Relaxed structures: YSc6N7

In YSc6N7, one N atom in 14 (site 4 of 4) was replaced by O, S or As. All runs used one cell of 28 atoms, in which the atoms and the lattice relaxed.

YSc6N7 (Immm), relaxed in r2SCAN+D3(BJ) (our DFT code):
{"group": "Immm", "cell": {"a": 3.206, "b": 4.554, "c": 22.496}, "sites": [["N", "2b", 0, 0.5, 0.5], ["N", "4j", 0, 0.5, 0.077], ["N", "4j", 0, 0.5, 0.2158], ["N", "4j", 0, 0.5, 0.3561], ["Sc", "4i", 0, 0, 0.0746], ["Sc", "4i", 0, 0, 0.215], ["Sc", "4i", 0, 0, 0.3548], ["Y", "2c", 0, 0, 0.5]]}

YSc6N7 (Immm), relaxed in HISS (our DFT code):
{"group": "Immm", "cell": {"a": 3.204, "b": 4.557, "c": 22.488}, "sites": [["N", "2b", 0, 0.5, 0.5], ["N", "4j", 0, 0.5, 0.0769], ["N", "4j", 0, 0.5, 0.2157], ["N", "4j", 0, 0.5, 0.3561], ["Sc", "4i", 0, 0, 0.0745], ["Sc", "4i", 0, 0, 0.2149], ["Sc", "4i", 0, 0, 0.3548], ["Y", "2c", 0, 0, 0.5]]}

O substituting for N (site 4 of 4) in YSc6N7 (Immm), 1 in 14, relaxed in r2SCAN (our DFT code):
28
Lattice="3.2125 4.5672 0 3.2126 -4.5673 0 -1.6063 -2.2836 -11.2755" pbc="T T T"
N 3.213 -2.284 -11.274
Sc 1.606 -2.29 -9.605
Sc 4.819 -2.277 -9.605
N 1.606 -4.567 -9.514
N 1.606 0 -9.521
N 0 -2.284 -8.01
N 3.213 -2.284 -8.01
Sc 0.018 0 -8.035
Sc 3.195 0 -8.035
O 1.606 -4.567 -6.413
Sc 1.606 -2.233 -6.43
N 1.606 0 -6.412
Sc 1.606 2.233 -6.43
N 3.213 -2.284 -4.882
N 3.213 2.284 -4.882
Sc 0.019 0 -4.806
Sc 3.193 0 -4.806
Sc 1.606 -2.291 -3.268
Sc 4.819 -2.276 -3.268
N 1.606 0 -3.272
N 4.819 0 -3.278
N 3.213 -2.284 -1.737
Sc 0.001 0 -1.665
Sc 3.211 0 -1.665
N 3.213 2.284 -1.737
Y 1.606 -2.284 -0.01
N 1.606 0 0
Y 1.607 2.284 -0.01

O substituting for N (site 4 of 4) in YSc6N7 (Immm), 1 in 14, relaxed in PBEsol (our DFT code):
28
Lattice="3.1901 4.534 0 3.1902 -4.5341 0 -1.595 -2.267 -11.1958" pbc="T T T"
N 3.19 -2.267 -11.195
Sc 1.595 -2.272 -9.539
Sc 4.785 -2.262 -9.539
N 1.595 0 -9.455
N 1.595 -4.534 -9.448
N 0 -2.267 -7.953
N 3.19 -2.267 -7.953
Sc 0.016 0 -7.975
Sc 3.174 0 -7.975
O 1.595 -4.534 -6.368
Sc 1.595 -2.22 -6.385
N 1.595 0 -6.367
Sc 1.595 2.22 -6.385
N 3.19 -2.267 -4.846
Sc 0.018 0 -4.774
Sc 3.172 0 -4.774
N 3.19 2.267 -4.846
N 4.785 0 -3.255
Sc 1.595 -2.273 -3.246
Sc 4.785 -2.261 -3.246
N 1.595 0 -3.249
N 3.19 -2.267 -1.724
Sc 0.001 0 -1.653
Sc 3.189 0 -1.653
N 3.19 2.267 -1.724
Y 1.595 -2.267 -0.009
N 1.595 0 0
Y 1.596 2.267 -0.009

O substituting for N (site 4 of 4) in YSc6N7 (Immm), 1 in 14, relaxed in r2SCAN+D3(BJ) (our DFT code):
28
Lattice="3.2001 4.5482 0 3.2005 -4.5484 0 -1.6001 -2.2741 -11.2329" pbc="T T T"
N 3.2 -2.274 -11.231
Sc 1.6 -2.28 -9.57
Sc 4.8 -2.268 -9.57
N 1.6 -4.548 -9.477
N 1.6 0 -9.485
N 0 -2.274 -7.979
N 3.2 -2.274 -7.979
Sc 0.017 0 -8.003
Sc 3.183 0 -8.003
O 1.6 -4.548 -6.388
Sc 1.6 -2.225 -6.406
N 1.6 0 -6.388
Sc 1.6 2.225 -6.406
N 3.2 -2.274 -4.864
N 3.2 2.274 -4.864
Sc 0.019 0 -4.789
Sc 3.181 0 -4.789
Sc 1.6 -2.281 -3.256
Sc 4.801 -2.267 -3.256
N 1.6 0 -3.26
N 4.8 0 -3.266
N 3.2 -2.274 -1.731
Sc 0.001 0 -1.659
Sc 3.199 0 -1.659
N 3.2 2.274 -1.731
Y 1.6 -2.275 -0.009
N 1.6 0 0.001
Y 1.601 2.274 -0.009

O substituting for N (site 4 of 4) in YSc6N7 (Immm), 1 in 14, relaxed in HSE06 (VASP):
28
Lattice="3.2077 4.5657 0 3.2076 -4.5657 0 -1.6038 -2.2829 -11.2638" pbc="T T T"
N 0 -2.283 -11.261
N 3.208 -2.283 -11.261
Sc 1.604 -2.289 -9.602
Sc 4.811 -2.276 -9.602
N 1.604 -4.566 -9.51
N 1.604 0 -9.518
N 0 -2.283 -8.002
N 3.208 -2.283 -8.002
Sc 0.019 0 -8.032
Sc 3.189 0 -8.032
O 1.604 -4.566 -6.407
Sc 1.604 -2.23 -6.425
N 1.604 0 -6.407
Sc 1.604 2.23 -6.425
N 3.208 -2.283 -4.877
N 3.208 2.283 -4.877
Sc 0.02 0 -4.798
Sc 3.188 0 -4.798
Sc 1.604 -2.29 -3.26
Sc 4.811 -2.275 -3.26
N 1.604 0 -3.266
N 4.811 0 -3.274
N 3.208 -2.283 -1.73
Sc 0.001 0 -1.658
Sc 3.206 0 -1.658
N 3.208 2.283 -1.73
Y 1.603 -2.283 -0.011
Y 1.604 2.283 -0.011

S substituting for N (site 4 of 4) in YSc6N7 (Immm), 1 in 14, relaxed in r2SCAN (our DFT code):
28
Lattice="3.254 4.6203 0 3.2542 -4.6204 0 -1.627 -2.3102 -11.4332" pbc="T T T"
Sc 1.627 -2.341 -9.761
Sc 4.881 -2.279 -9.761
N 1.627 -4.62 -9.711
N 1.627 0 -9.725
Sc 0.072 0 -8.271
Sc 3.182 0 -8.271
N 0 -2.31 -8.178
N 3.254 -2.31 -8.178
S 1.627 -4.62 -6.504
Sc 1.627 -2.143 -6.517
N 1.627 0 -6.501
Sc 1.627 2.143 -6.517
N 3.254 -2.31 -4.898
N 3.254 2.31 -4.898
Sc 0.08 0 -4.748
Sc 3.174 0 -4.748
Sc 1.627 -2.346 -3.293
Sc 4.881 -2.275 -3.293
N 1.627 0 -3.253
N 4.881 0 -3.261
N 3.254 -2.31 -1.751
Sc 3.253 -4.62 -1.653
Sc 3.255 -0.001 -1.653
N 3.254 2.31 -1.749
Y 1.627 -2.31 -0.041
N 1.627 0 -0.014
N 4.881 0 -0.01
Y 1.627 2.31 -0.041

S substituting for N (site 4 of 4) in YSc6N7 (Immm), 1 in 14, relaxed in PBEsol (our DFT code):
28
Lattice="3.2298 4.5852 0 3.23 -4.5853 0 -1.6149 -2.2926 -11.3458" pbc="T T T"
Sc 1.615 -2.32 -9.689
Sc 4.845 -2.265 -9.689
N 1.615 0 -9.654
N 1.615 -4.585 -9.635
Sc 0.072 0 -8.201
Sc 3.158 0 -8.201
N 0 -2.293 -8.111
N 3.23 -2.293 -8.111
S 1.615 -4.585 -6.454
Sc 1.615 -2.132 -6.469
N 1.615 0 -6.452
Sc 1.615 2.132 -6.469
N 3.23 -2.293 -4.863
N 3.23 2.293 -4.863
Sc 0.079 0 -4.716
Sc 3.151 0 -4.716
Sc 1.615 -2.325 -3.269
Sc 4.845 -2.26 -3.269
N 1.615 0 -3.225
N 4.845 0 -3.238
N 3.23 -2.293 -1.738
N 3.23 2.293 -1.736
Sc 3.229 -4.585 -1.642
Sc 3.231 -0.001 -1.642
Y 1.615 -2.293 -0.039
N 1.615 0 -0.011
N 4.845 0 -0.008
Y 1.615 2.293 -0.039

S substituting for N (site 4 of 4) in YSc6N7 (Immm), 1 in 14, relaxed in r2SCAN+D3(BJ) (our DFT code):
28
Lattice="3.2411 4.6008 0 3.2416 -4.6011 0 -1.6206 -2.3004 -11.3867" pbc="T T T"
N 1.621 -4.601 -9.67
Sc 1.621 -2.331 -9.722
Sc 4.862 -2.271 -9.722
N 1.621 0 -9.686
Sc 0.072 0 -8.234
Sc 3.169 0 -8.234
N 0 -2.3 -8.142
N 3.241 -2.301 -8.142
S 1.621 -4.601 -6.477
Sc 1.621 -2.136 -6.492
N 1.621 0 -6.475
Sc 1.62 2.136 -6.492
N 3.241 -2.301 -4.88
N 3.241 2.3 -4.88
Sc 0.08 0 -4.731
Sc 3.161 0 -4.731
Sc 1.621 -2.335 -3.281
Sc 4.862 -2.266 -3.281
N 1.621 0 -3.237
N 4.862 0 -3.248
N 3.241 -2.301 -1.745
N 3.241 2.3 -1.744
Sc 3.241 -4.601 -1.647
Sc 3.242 -0.001 -1.647
Y 1.621 -2.301 -0.04
N 1.621 0 -0.011
N 4.862 0 -0.008
Y 1.621 2.3 -0.04

S substituting for N (site 4 of 4) in YSc6N7 (Immm), 1 in 14, relaxed in HSE06 (VASP):
28
Lattice="3.2482 4.6178 0 3.2481 -4.6178 0 -1.6241 -2.3089 -11.4196" pbc="T T T"
Sc 1.624 -2.34 -9.754
Sc 4.872 -2.277 -9.754
N 1.624 -4.618 -9.704
N 1.624 0 -9.718
Sc 0.072 0 -8.265
Sc 3.176 0 -8.265
N 0 -2.309 -8.167
N 3.248 -2.309 -8.167
S 1.624 -4.618 -6.498
Sc 1.624 -2.14 -6.511
N 1.624 0 -6.495
Sc 1.624 2.14 -6.511
N 3.248 -2.309 -4.893
N 3.248 2.309 -4.893
Sc 0.079 0 -4.74
Sc 3.169 0 -4.74
Sc 1.624 -2.345 -3.286
Sc 4.872 -2.273 -3.286
N 4.872 0 -3.258
N 1.624 0 -3.248
N 3.248 -2.309 -1.743
N 3.248 2.309 -1.742
Sc 3.247 -4.617 -1.645
Sc 3.249 -0.001 -1.645
Y 1.624 -2.309 -0.042
N 1.624 0 -0.012
N 4.872 0 -0.009
Y 1.624 2.309 -0.042

As substituting for N (site 4 of 4) in YSc6N7 (Immm), 1 in 14, relaxed in r2SCAN (our DFT code):
28
Lattice="3.2728 4.6417 0 3.2729 -4.6418 0 -1.6364 -2.3209 -11.5121" pbc="T T T"
N 1.636 -4.642 -9.824
Sc 1.638 -2.358 -9.82
Sc 4.908 -2.284 -9.82
N 1.636 0 -9.819
N 0 -2.321 -8.292
N 3.273 -2.321 -8.292
Sc 0.076 -0.001 -8.346
Sc 3.196 0.001 -8.346
Sc 1.637 -2.138 -6.551
Sc 1.636 2.138 -6.551
As 1.636 -4.642 -6.549
N 1.636 0 -6.542
N 3.273 -2.321 -4.888
N 3.273 2.321 -4.888
Sc 0.085 0 -4.765
Sc 3.188 0 -4.765
Sc 1.636 -2.362 -3.312
Sc 4.909 -2.279 -3.312
N 1.636 0 -3.249
N 4.909 0 -3.234
N 3.273 -2.321 -1.753
N 3.273 2.321 -1.753
Sc 3.27 -4.641 -1.661
Sc 3.276 0 -1.661
Y 1.636 -2.32 -0.044
N 1.636 0 -0.035
N 4.909 0 -0.03
Y 1.637 2.32 -0.044

As substituting for N (site 4 of 4) in YSc6N7 (Immm), 1 in 14, relaxed in PBEsol (our DFT code):
28
Lattice="3.2461 4.6061 0 3.2461 -4.6061 0 -1.623 -2.303 -11.4223" pbc="T T T"
N 1.623 -4.606 -9.743
Sc 1.624 -2.337 -9.75
Sc 4.868 -2.269 -9.75
N 1.623 0 -9.746
Sc 0.078 0 -8.281
Sc 3.168 0 -8.281
N 0 -2.303 -8.216
N 3.246 -2.303 -8.215
As 1.623 -4.606 -6.497
Sc 1.623 -2.121 -6.507
N 1.623 0 -6.492
Sc 1.623 2.121 -6.507
N 3.246 -2.303 -4.854
N 3.246 2.303 -4.854
Sc 0.088 0 -4.726
Sc 3.158 0 -4.726
Sc 1.623 -2.342 -3.289
Sc 4.869 -2.264 -3.289
N 1.623 0 -3.219
N 4.869 0 -3.211
N 3.246 -2.303 -1.74
N 3.246 2.303 -1.74
Sc 3.242 -4.606 -1.649
Sc 3.25 0 -1.649
Y 1.624 -2.302 -0.045
N 1.623 0 -0.026
N 4.869 0 -0.022
Y 1.622 2.302 -0.045

As substituting for N (site 4 of 4) in YSc6N7 (Immm), 1 in 14, relaxed in r2SCAN+D3(BJ) (our DFT code):
28
Lattice="3.2593 4.6234 0 3.2594 -4.6235 0 -1.6297 -2.3117 -11.4627" pbc="T T T"
N 1.63 -4.623 -9.78
Sc 1.631 -2.348 -9.779
Sc 4.888 -2.276 -9.779
N 1.63 0 -9.778
N 0 -2.312 -8.252
N 3.259 -2.312 -8.252
Sc 0.077 -0.001 -8.308
Sc 3.183 0.001 -8.308
As 1.63 -4.623 -6.52
Sc 1.63 -2.131 -6.526
N 1.63 0 -6.514
Sc 1.629 2.131 -6.526
N 3.259 -2.312 -4.869
N 3.259 2.312 -4.869
Sc 0.086 0 -4.747
Sc 3.173 0 -4.747
Sc 1.63 -2.353 -3.3
Sc 4.889 -2.271 -3.3
N 1.63 0 -3.232
N 4.889 0 -3.22
Sc 3.256 -4.623 -1.655
N 3.259 -2.312 -1.746
Sc 3.263 0 -1.655
N 3.259 2.312 -1.746
Y 1.63 -2.311 -0.044
N 1.63 0 -0.031
N 4.889 0 -0.026
Y 1.63 2.311 -0.044

As substituting for N (site 4 of 4) in YSc6N7 (Immm), 1 in 14, relaxed in HSE06 (our DFT code):
28
Lattice="3.2702 4.6318 0 3.2703 -4.6318 0 -1.6351 -2.3159 -11.4833" pbc="T T T"
N 1.635 -4.632 -9.804
Sc 1.637 -2.356 -9.792
Sc 4.904 -2.276 -9.792
N 1.635 0 -9.794
N 0 -2.316 -8.278
N 3.27 -2.316 -8.277
Sc 0.077 -0.001 -8.323
Sc 3.193 0.001 -8.323
As 1.635 -4.632 -6.534
Sc 1.635 -2.132 -6.532
N 1.635 0 -6.525
Sc 1.635 2.132 -6.532
N 3.27 -2.316 -4.873
N 3.27 2.316 -4.873
Sc 0.085 0 -4.756
Sc 3.185 0 -4.756
Sc 1.635 -2.36 -3.303
Sc 4.905 -2.272 -3.303
N 1.635 0 -3.243
N 4.905 0 -3.223
Sc 3.267 -4.631 -1.655
N 3.27 -2.316 -1.746
Sc 3.273 0 -1.655
N 3.27 2.316 -1.747
Y 1.634 -2.315 -0.043
N 1.635 0 -0.04
N 4.905 0 -0.033
Y 1.636 2.315 -0.043

As substituting for N (site 4 of 4) in YSc6N7 (Immm), 1 in 14, relaxed in HISS (our DFT code):
28
Lattice="3.264 4.6252 0 3.2641 -4.6253 0 -1.632 -2.3126 -11.4625" pbc="T T T"
N 1.632 -4.625 -9.786
Sc 1.634 -2.353 -9.777
Sc 4.894 -2.272 -9.777
N 1.632 0 -9.774
N 0 -2.313 -8.259
N 3.264 -2.313 -8.259
Sc 0.076 -0.001 -8.308
Sc 3.188 0.001 -8.308
As 1.632 -4.625 -6.522
Sc 1.632 -2.129 -6.524
N 1.632 0 -6.513
Sc 1.632 2.129 -6.524
N 3.264 -2.313 -4.863
N 3.264 2.313 -4.863
Sc 0.085 0 -4.749
Sc 3.179 0 -4.749
Sc 1.632 -2.357 -3.299
Sc 4.896 -2.268 -3.299
N 1.632 0 -3.238
N 4.896 0 -3.214
Sc 3.261 -4.625 -1.654
N 3.264 -2.313 -1.743
Sc 3.267 -0.001 -1.654
N 3.264 2.313 -1.744
Y 1.631 -2.311 -0.044
N 1.632 0 -0.035
N 4.896 0 -0.028
Y 1.633 2.311 -0.044
